Relaxed structures: B2Br3I3

Hydrostatic pressure was applied to B2Br3I3. The atoms and the lattice relaxed at each pressure.

B2Br3I3 (Pm), relaxed in HSE06+D3 (VASP):
{"group": "Pm", "cell": {"a": 6.893, "b": 7.533, "c": 7.052, "beta": 119.14}, "sites": [["B", "1a", 0.9933, 0, 0.9995], ["B", "1b", 0.3333, 0.5, 0.6763], ["Br", "1a", 0.277, 0, 0.0183], ["Br", "1b", 0.0515, 0.5, 0.6614], ["Br", "1b", 0.5949, 0.5, 0.9503], ["I", "1a", 0.7041, 0, 0.6928], ["I", "1a", 0.9643, 0, 0.284], ["I", "1b", 0.3559, 0.5, 0.3881]]}

B2Br3I3 (Pm), relaxed in rev-vdW-DF2 (VASP):
{"group": "Pm", "cell": {"a": 6.649, "b": 7.009, "c": 6.791, "beta": 119.23}, "sites": [["B", "1a", 0.9956, 0, 0.9998], ["B", "1b", 0.656, 0.5, 0.3238], ["Br", "1a", 0.2751, 0, 0.9838], ["Br", "1b", 0.3757, 0.5, 0.3379], ["Br", "1b", 0.6457, 0.5, 0.0372], ["I", "1a", 0.0075, 0, 0.3184], ["I", "1a", 0.6689, 0, 0.7011], ["I", "1b", 0.9793, 0.5, 0.6274]]}

B2Br3I3 (Pm), relaxed in r2SCAN+D3(BJ) (VASP):
{"group": "Pm", "cell": {"a": 6.697, "b": 7.108, "c": 6.838, "beta": 119.21}, "sites": [["B", "1a", 0.9946, 0, 0.9989], ["B", "1b", 0.6568, 0.5, 0.3249], ["Br", "1a", 0.2699, 0, 0.982], ["Br", "1b", 0.3807, 0.5, 0.3397], ["Br", "1b", 0.6453, 0.5, 0.0414], ["I", "1a", 0.0079, 0, 0.3145], ["I", "1a", 0.672, 0, 0.7041], ["I", "1b", 0.9766, 0.5, 0.6239]]}

B2Br3I3 (Pm), relaxed in vdW-DF3-opt1 (Quantum ESPRESSO):
{"group": "Pm", "cell": {"a": 6.582, "b": 6.893, "c": 6.717, "beta": 119.22}, "sites": [["B", "1a", 0.9964, 0, 0.9995], ["B", "1b", 0.6554, 0.5, 0.3241], ["Br", "1a", 0.278, 0, 0.983], ["Br", "1b", 0.3732, 0.5, 0.3391], ["Br", "1b", 0.6443, 0.5, 0.0346], ["I", "1a", 0.0083, 0, 0.3206], ["I", "1a", 0.6668, 0, 0.6988], ["I", "1b", 0.9814, 0.5, 0.6297]]}

B2Br3I3 (Pm), relaxed in BLYP+D3(BJ) (SIESTA):
{"group": "Pm", "cell": {"a": 6.438, "b": 6.69, "c": 6.6, "beta": 119.18}, "sites": [["B", "1a", 0.9979, 0, 0.0011], ["B", "1b", 0.6548, 0.5, 0.3218], ["Br", "1a", 0.2939, 0, 0.992], ["Br", "1b", 0.359, 0.5, 0.3313], ["Br", "1b", 0.6507, 0.5, 0.0261], ["I", "1a", 0.659, 0, 0.6889], ["I", "1a", 0.9999, 0, 0.3269], ["I", "1b", 0.9885, 0.5, 0.6414]]}

B2Br3I3 (Pm), at 2 GPa, relaxed in HSE06+D3 (VASP):
{"group": "Pm", "cell": {"a": 6.422, "b": 6.724, "c": 6.57, "beta": 119.21}, "sites": [["B", "1a", 0.9974, 0, 0.001], ["B", "1b", 0.6546, 0.5, 0.3222], ["Br", "1a", 0.2843, 0, 0.987], ["Br", "1b", 0.3673, 0.5, 0.3352], ["Br", "1b", 0.6465, 0.5, 0.0307], ["I", "1a", 0.0059, 0, 0.3239], ["I", "1a", 0.6641, 0, 0.6963], ["I", "1b", 0.9836, 0.5, 0.6332]]}

B2Br3I3 (Pm), at 2 GPa, relaxed in rev-vdW-DF2 (VASP):
{"group": "Pm", "cell": {"a": 6.355, "b": 6.523, "c": 6.487, "beta": 119.32}, "sites": [["B", "1a", 0.999, 0, 0.0006], ["B", "1b", 0.6537, 0.5, 0.322], ["Br", "1a", 0.2939, 0, 0.99], ["Br", "1b", 0.3594, 0.5, 0.3334], ["Br", "1b", 0.6479, 0.5, 0.0248], ["I", "1a", 0.0027, 0, 0.328], ["I", "1a", 0.6587, 0, 0.6885], ["I", "1b", 0.9885, 0.5, 0.642]]}

B2Br3I3 (Pm), at 2 GPa, relaxed in r2SCAN+D3(BJ) (VASP):
{"group": "Pm", "cell": {"a": 6.383, "b": 6.594, "c": 6.519, "beta": 119.32}, "sites": [["B", "1a", 0.9982, 0, 0.0002], ["B", "1b", 0.6543, 0.5, 0.3227], ["Br", "1a", 0.2897, 0, 0.9891], ["Br", "1b", 0.3631, 0.5, 0.3341], ["Br", "1b", 0.6476, 0.5, 0.0284], ["I", "1a", 0.0031, 0, 0.3248], ["I", "1a", 0.6616, 0, 0.6911], ["I", "1b", 0.9861, 0.5, 0.6389]]}

B2Br3I3 (Pm), at 2 GPa, relaxed in vdW-DF3-opt1 (Quantum ESPRESSO):
{"group": "Pm", "cell": {"a": 6.318, "b": 6.465, "c": 6.446, "beta": 119.32}, "sites": [["B", "1a", 0.9994, 0, 0.0006], ["B", "1b", 0.6534, 0.5, 0.322], ["Br", "1a", 0.2953, 0, 0.9898], ["Br", "1b", 0.3581, 0.5, 0.3337], ["Br", "1b", 0.6474, 0.5, 0.0235], ["I", "1a", 0.003, 0, 0.3292], ["I", "1a", 0.6576, 0, 0.6876], ["I", "1b", 0.9895, 0.5, 0.643]]}

B2Br3I3 (Pm), at 2 GPa, relaxed in BLYP+D3(BJ) (SIESTA):
{"group": "Pm", "cell": {"a": 6.291, "b": 6.422, "c": 6.428, "beta": 119.28}, "sites": [["B", "1a", 0.0012, 0, 0.001], ["B", "1b", 0.6676, 0.5, 0.321], ["Br", "1a", 0.6915, 0, 0.9945], ["Br", "1b", 0.3682, 0.5, 0.0193], ["Br", "1b", 0.9786, 0.5, 0.3299], ["I", "1a", 0.029, 0, 0.6824], ["I", "1a", 0.3332, 0, 0.3318], ["I", "1b", 0.6563, 0.5, 0.6494]]}

B2Br3I3 (Pm), at 4 GPa, relaxed in HSE06+D3 (VASP):
{"group": "Pm", "cell": {"a": 6.247, "b": 6.418, "c": 6.375, "beta": 119.26}, "sites": [["B", "1a", 0.9995, 0, 0.0008], ["B", "1b", 0.6532, 0.5, 0.3217], ["Br", "1a", 0.2955, 0, 0.9898], ["Br", "1b", 0.3579, 0.5, 0.3338], ["Br", "1b", 0.6476, 0.5, 0.0232], ["I", "1a", 0.003, 0, 0.3294], ["I", "1a", 0.6579, 0, 0.6878], ["I", "1b", 0.9892, 0.5, 0.6428]]}

B2Br3I3 (Pm), at 4 GPa, relaxed in rev-vdW-DF2 (VASP):
{"group": "Pm", "cell": {"a": 6.213, "b": 6.288, "c": 6.331, "beta": 119.39}, "sites": [["B", "1a", 0.001, 0, 0.001], ["B", "1b", 0.6523, 0.5, 0.3209], ["Br", "1a", 0.3033, 0, 0.993], ["Br", "1b", 0.3514, 0.5, 0.3317], ["Br", "1b", 0.6488, 0.5, 0.0182], ["I", "1a", 0.0006, 0, 0.3327], ["I", "1a", 0.6535, 0, 0.6825], ["I", "1b", 0.9929, 0.5, 0.6493]]}

B2Br3I3 (Pm), at 4 GPa, relaxed in r2SCAN+D3(BJ) (VASP):
{"group": "Pm", "cell": {"a": 6.236, "b": 6.355, "c": 6.358, "beta": 119.35}, "sites": [["B", "1a", 0.0003, 0, 0.0005], ["B", "1b", 0.6687, 0.5, 0.3216], ["Br", "1a", 0.6929, 0, 0.992], ["Br", "1b", 0.3731, 0.5, 0.0218], ["Br", "1b", 0.9772, 0.5, 0.3322], ["I", "1a", 0.0289, 0, 0.6851], ["I", "1a", 0.3286, 0, 0.3297], ["I", "1b", 0.6559, 0.5, 0.6464]]}

B2Br3I3 (Pm), at 4 GPa, relaxed in vdW-DF3-opt1 (Quantum ESPRESSO):
{"group": "Pm", "cell": {"a": 6.184, "b": 6.246, "c": 6.3, "beta": 119.39}, "sites": [["B", "1a", 0.0013, 0, 0.001], ["B", "1b", 0.6521, 0.5, 0.3209], ["Br", "1a", 0.3044, 0, 0.9929], ["Br", "1b", 0.3505, 0.5, 0.332], ["Br", "1b", 0.6484, 0.5, 0.0172], ["I", "1a", 0.0008, 0, 0.3335], ["I", "1a", 0.6528, 0, 0.6818], ["I", "1b", 0.9936, 0.5, 0.65]]}

B2Br3I3 (Pm), at 4 GPa, relaxed in BLYP+D3(BJ) (SIESTA):
{"group": "Pm", "cell": {"a": 6.191, "b": 6.25, "c": 6.313, "beta": 119.35}, "sites": [["B", "1a", 0.9995, 0, 0.001], ["B", "1b", 0.6683, 0.5, 0.3204], ["Br", "1a", 0.6867, 0, 0.9961], ["Br", "1b", 0.3637, 0.5, 0.0147], ["Br", "1b", 0.9836, 0.5, 0.3295], ["I", "1a", 0.0285, 0, 0.6784], ["I", "1a", 0.337, 0, 0.3349], ["I", "1b", 0.6584, 0.5, 0.6545]]}

B2Br3I3 (Pm), at 6 GPa, relaxed in HSE06+D3 (VASP):
{"group": "Pm", "cell": {"a": 6.136, "b": 6.225, "c": 6.25, "beta": 119.35}, "sites": [["B", "1a", 0.0013, 0, 0.0009], ["B", "1b", 0.6519, 0.5, 0.321], ["Br", "1a", 0.3032, 0, 0.9922], ["Br", "1b", 0.3514, 0.5, 0.3326], ["Br", "1b", 0.648, 0.5, 0.018], ["I", "1a", 0.0014, 0, 0.333], ["I", "1a", 0.6539, 0, 0.6828], ["I", "1b", 0.9926, 0.5, 0.6489]]}

B2Br3I3 (Pm), at 6 GPa, relaxed in rev-vdW-DF2 (VASP):
{"group": "Pm", "cell": {"a": 6.116, "b": 6.128, "c": 6.222, "beta": 119.44}, "sites": [["B", "1a", 0.0025, 0, 0.0012], ["B", "1b", 0.6511, 0.5, 0.32], ["Br", "1a", 0.3099, 0, 0.995], ["Br", "1b", 0.346, 0.5, 0.3309], ["Br", "1b", 0.6493, 0.5, 0.0136], ["I", "1a", 0.65, 0, 0.6784], ["I", "1a", 0.9992, 0, 0.3359], ["I", "1b", 0.9958, 0.5, 0.6543]]}

B2Br3I3 (Pm), at 6 GPa, relaxed in r2SCAN+D3(BJ) (VASP):
{"group": "Pm", "cell": {"a": 6.137, "b": 6.192, "c": 6.247, "beta": 119.4}, "sites": [["B", "1a", 0.9991, 0, 0.0008], ["B", "1b", 0.669, 0.5, 0.3208], ["Br", "1a", 0.6883, 0, 0.9941], ["Br", "1b", 0.3681, 0.5, 0.0171], ["Br", "1b", 0.9818, 0.5, 0.3313], ["I", "1a", 0.0284, 0, 0.6811], ["I", "1a", 0.3331, 0, 0.333], ["I", "1b", 0.6577, 0.5, 0.6513]]}

B2Br3I3 (Pm), at 6 GPa, relaxed in vdW-DF3-opt1 (Quantum ESPRESSO):
{"group": "Pm", "cell": {"a": 6.092, "b": 6.095, "c": 6.195, "beta": 119.45}, "sites": [["B", "1a", 0.0028, 0, 0.0013], ["B", "1b", 0.6508, 0.5, 0.32], ["Br", "1a", 0.3108, 0, 0.995], ["Br", "1b", 0.3451, 0.5, 0.3309], ["Br", "1b", 0.649, 0.5, 0.0128], ["I", "1a", 0.6495, 0, 0.678], ["I", "1a", 0.9995, 0, 0.3366], ["I", "1b", 0.9962, 0.5, 0.6549]]}

B2Br3I3 (Pm), at 6 GPa, relaxed in BLYP+D3(BJ) (SIESTA):
{"group": "Pm", "cell": {"a": 6.114, "b": 6.121, "c": 6.225, "beta": 119.4}, "sites": [["B", "1a", 0.9983, 0, 0.0009], ["B", "1b", 0.6687, 0.5, 0.3199], ["Br", "1a", 0.683, 0, 0.9973], ["Br", "1b", 0.3602, 0.5, 0.0112], ["Br", "1b", 0.9873, 0.5, 0.3292], ["I", "1a", 0.0281, 0, 0.6754], ["I", "1a", 0.3399, 0, 0.3372], ["I", "1b", 0.6601, 0.5, 0.6583]]}

B2Br3I3 (Pm), at 8 GPa, relaxed in HSE06+D3 (VASP):
{"group": "Pm", "cell": {"a": 6.051, "b": 6.083, "c": 6.152, "beta": 119.38}, "sites": [["B", "1a", 0.0027, 0, 0.0009], ["B", "1b", 0.6509, 0.5, 0.3204], ["Br", "1a", 0.309, 0, 0.9937], ["Br", "1b", 0.3466, 0.5, 0.332], ["Br", "1b", 0.6485, 0.5, 0.014], ["I", "1a", 0.0002, 0, 0.3357], ["I", "1a", 0.6509, 0, 0.679], ["I", "1b", 0.9951, 0.5, 0.6535]]}

B2Br3I3 (Pm), at 8 GPa, relaxed in rev-vdW-DF2 (VASP):
{"group": "Pm", "cell": {"a": 6.042, "b": 6.007, "c": 6.135, "beta": 119.48}, "sites": [["B", "1a", 0.0039, 0, 0.0014], ["B", "1b", 0.65, 0.5, 0.3193], ["Br", "1a", 0.315, 0, 0.9966], ["Br", "1b", 0.3417, 0.5, 0.3304], ["Br", "1b", 0.6496, 0.5, 0.0099], ["I", "1a", 0.6474, 0, 0.6753], ["I", "1a", 0.9983, 0, 0.3383], ["I", "1b", 0.9979, 0.5, 0.6582]]}

B2Br3I3 (Pm), at 8 GPa, relaxed in r2SCAN+D3(BJ) (VASP):
{"group": "Pm", "cell": {"a": 6.061, "b": 6.068, "c": 6.161, "beta": 119.45}, "sites": [["B", "1a", 0.9979, 0, 0.0008], ["B", "1b", 0.6694, 0.5, 0.3202], ["Br", "1a", 0.6846, 0, 0.9955], ["Br", "1b", 0.3642, 0.5, 0.0135], ["Br", "1b", 0.9856, 0.5, 0.3308], ["I", "1a", 0.028, 0, 0.6779], ["I", "1a", 0.3364, 0, 0.3354], ["I", "1b", 0.6594, 0.5, 0.6552]]}

B2Br3I3 (Pm), at 8 GPa, relaxed in vdW-DF3-opt1 (Quantum ESPRESSO):
{"group": "Pm", "cell": {"a": 6.02, "b": 5.979, "c": 6.112, "beta": 119.49}, "sites": [["B", "1a", 0.0041, 0, 0.0015], ["B", "1b", 0.6498, 0.5, 0.3192], ["Br", "1a", 0.3158, 0, 0.9967], ["Br", "1b", 0.341, 0.5, 0.3304], ["Br", "1b", 0.6494, 0.5, 0.0091], ["I", "1a", 0.6469, 0, 0.675], ["I", "1a", 0.9985, 0, 0.339], ["I", "1b", 0.9983, 0.5, 0.6586]]}

B2Br3I3 (Pm), at 8 GPa, relaxed in BLYP+D3(BJ) (SIESTA):
{"group": "Pm", "cell": {"a": 6.051, "b": 6.016, "c": 6.152, "beta": 119.44}, "sites": [["B", "1a", 0.0029, 0, 0.999], ["B", "1b", 0.3307, 0.5, 0.6806], ["Br", "1a", 0.3201, 0, 0.0017], ["Br", "1b", 0.0095, 0.5, 0.6709], ["Br", "1b", 0.6425, 0.5, 0.9919], ["I", "1a", 0.6578, 0, 0.6609], ["I", "1a", 0.9722, 0, 0.3269], ["I", "1b", 0.3386, 0.5, 0.3387]]}
